MgZn4S4Se (Imm2)

The starting structure is that of Zn5S4Se (I-4m2), with 1/5 of the Zn replaced by Mg in one ordered arrangement.

How was it computed?
The DFT code relaxed the cell in r2SCAN, with the DFT code's soft PAW datasets, plane waves to 500 eV, Gaussian smearing of 0.02 eV. That geometry also served for the hybrid HSE06.

Computing times, on virtual CPUs of a shared AMD EPYC server
Method | k-points | One run
r2SCAN | 7×7×7 | 2.2 min on 1 CPU
r2SCAN+rVV10 | 7×7×7 | 2 min on 6 CPUs
HSE06 | 4×4×4 | 91 s on 2 CPUs
HISS+SOC | 4×4×4 | 4.7 min on 8 CPUs
One run is the wall time to compute the 10-atom cell from scratch, at fixed geometry with those k-points, plus any analysis of its bands, orbitals and charges, which differs between methods.

The formation energy's elemental references include the S8 molecule. For the thermal conductivity, force constants were fitted to randomly displaced supercells, with k-meshes of their own, for the phonons' Boltzmann equation with three-phonon, four-phonon and isotope scattering. The crystal is perfect, ordered and at its 0 K volume, and conduction and scattering by electrons are left out. With r2SCAN or PBEsol, half of about 90 measured crystals came within a fifth and nine in ten within a factor of 2, not counting the softest and most anharmonic, for which no value is given. A random alloy can conduct several times less than an ordered one, and tens of times less if its masses differ widely. A learned potential lacks long-range dipole forces, and is typically 10 to 25% from DFT.

Where are the atoms?
{"space_group": "Imm2 (No. 44)", "abc_angstrom": [3.886, 3.887, 27.522], "angles": [90, 90, 90], "sites": [["Mg", "2a", 0, 0, 0.9022], ["S", "2b", 0.5, 0, 0.349], ["S", "2b", 0, 0.5, 0.4554], ["S", "2b", 0, 0.5, 0.0512], ["S", "2b", 0.5, 0, 0.1468], ["Zn", "2a", 0, 0, 0.6946], ["Zn", "2a", 0, 0, 0.3009], ["Zn", "2a", 0, 0, 0.5034], ["Zn", "2a", 0, 0, 0.0989], ["Se", "2b", 0, 0.5, 0.2477]]}

What is known of its stability?
At 0 K, r2SCAN finds no imaginary vibration at the zone centre.

What does the calculation predict?
Method | Band gap (eV) | Formation energy (eV/atom) | Volume per atom (Å³) | Mean lattice thermal conductivity at 300 K (W/(m K))
r2SCAN | 2.57 | −1.090 | 20.78 | 13.1
HSE06 | 3.16 | n/a | n/a | n/a

In r2SCAN the gap is direct; the valence edge is mainly Se p and S p; the conduction edge is mainly Zn s and S s.